Crystal record: K4SSe (R-3m)

The starting structure is that of K2Se (Fm-3m), with half of the Se replaced by S in one ordered arrangement.

Method
Structure relaxed by PBEsol in the program VASP. Also run on that structure: the hybrid PBE0@PBE (GPAW). Relaxed separately: the machine-learned potential PET-OMat-S and r2SCAN+D4 (VASP).

Computing times, on virtual CPUs of a shared Intel Xeon server
Method | k-points | One run
PBEsol (VASP) | 6×6×6 | not given
r2SCAN+D4 (VASP) | 6×6×6 | not given
PBE0@PBE (GPAW) | 3×3×3 | 2.8 min on 2 CPUs
PET-OMat-S | n/a | under 1 s on 1 CPU
One run is the wall time to compute the 6-atom cell from scratch, at fixed geometry with those k-points, plus any analysis of its bands, orbitals and charges, which differs between methods.

The formation energy's elemental references include the S8 molecule.

Structure
data_K4SSe
_symmetry_space_group_name_H-M 'R-3m'
_symmetry_Int_Tables_number 166
_cell_length_a 5.291
_cell_length_b 5.291
_cell_length_c 25.913
_cell_angle_alpha 90
_cell_angle_beta 90
_cell_angle_gamma 120
loop_
_atom_site_label
_atom_site_fract_x
_atom_site_fract_y
_atom_site_fract_z
S1 0 0 0.5
K1 0 0 0.3775
K2 0 0 0.1274
Se1 0 0 0

Stability
At 0 K, PBEsol finds no imaginary vibration at the zone centre.

Properties
Property | Method and value
Band gap (eV) | PBEsol gives 2.15, PBE0@PBE gives 3.83, r2SCAN+D4 gives 2.60
Formation energy (eV/atom) | PBEsol gives −1.077, PET-OMat-S gives −1.085, r2SCAN+D4 gives −1.275
Volume per atom (Å³) | PBEsol gives 34.90, PET-OMat-S gives 36.77, r2SCAN+D4 gives 35.48
Mean static permittivity | PBEsol gives 6.2
Bulk modulus (GPa) | PBEsol gives 19, PET-OMat-S gives 18, r2SCAN+D4 gives 19
Harmonic-mean electron mass (m_e) | PBEsol gives 0.333, r2SCAN+D4 gives 0.355
Long-wavelength refractive index | PBEsol gives 1.81
Shear modulus (GPa) | PBEsol gives 9, PET-OMat-S gives 8, r2SCAN+D4 gives 9

In PBEsol the gap is indirect; the valence edge is mainly Se p.